Trigonal HfWMo2N4 from first principles

The starting structure is that of MoN (P6_3/mmc), with 1/4 of the Mo replaced by Hf and 1/4 of the Mo replaced by W in one ordered arrangement.

r2SCAN: meta-GGA DFT (VASP), gave the structure
PBEsol: plane-wave DFT (VASP), relaxed for itself
MACE-MPA-0: machine-learned potential, relaxed for itself

Computing times, on virtual CPUs of a shared Intel Xeon server
Method | k-points | One run
r2SCAN (VASP) | 15×15×3 | not given
r2SCAN (GPAW) | 15×15×3 | 3 min on 8 CPUs
PBEsol (VASP) | 15×15×3 | not given
MS2 (VASP) | 15×15×3 | not given
MACE-MPA-0 | n/a | under 1 s on 1 CPU
One run is the wall time to compute the 8-atom cell from scratch, at fixed geometry with those k-points, plus any analysis of its bands, orbitals and charges, which differs between methods.

A machine-learned potential finds that this structure, once disturbed, distorts and gains at least 14 meV per atom. The density of states is a broadened average over interpolated bands, and can be 20% or more from the value at the Fermi level itself. The k-mesh alone can make changes of about 3% in the density of states, so its trend here is hardly resolved.

Trigonal, P3m1 (No. 156), with a = 2.893 Å, c = 11.518 Å
N 1c (2/3, 1/3, 0.1310), 1b (1/3, 2/3, 0.3776), 1c (2/3, 1/3, 0.6235), 1b (1/3, 2/3, 0.8689)
Mo 1a (0, 0, 0.2540), 1a (0, 0, 0.4983)
Hf 1a (0, 0, 0.0012)
W 1a (0, 0, 0.7455)

Property | Method and value
Formation energy (eV/atom) | r2SCAN gives −0.695, PBEsol gives −0.797, MACE-MPA-0 gives −0.538
Volume per atom (Å³) | r2SCAN gives 10.43, PBEsol gives 10.24, MACE-MPA-0 gives 10.56
Bulk modulus (GPa) | MACE-MPA-0 gives 341
Density of states at E_F (states/eV per atom) | r2SCAN gives 0.35, PBEsol gives 0.36

It has no band gap in r2SCAN, and the states at the Fermi level are mainly Mo d and W d.

At 0 K, MACE-MPA-0 finds it unstable, with imaginary vibration in a supercell of 32 atoms (down to 112i cm⁻¹).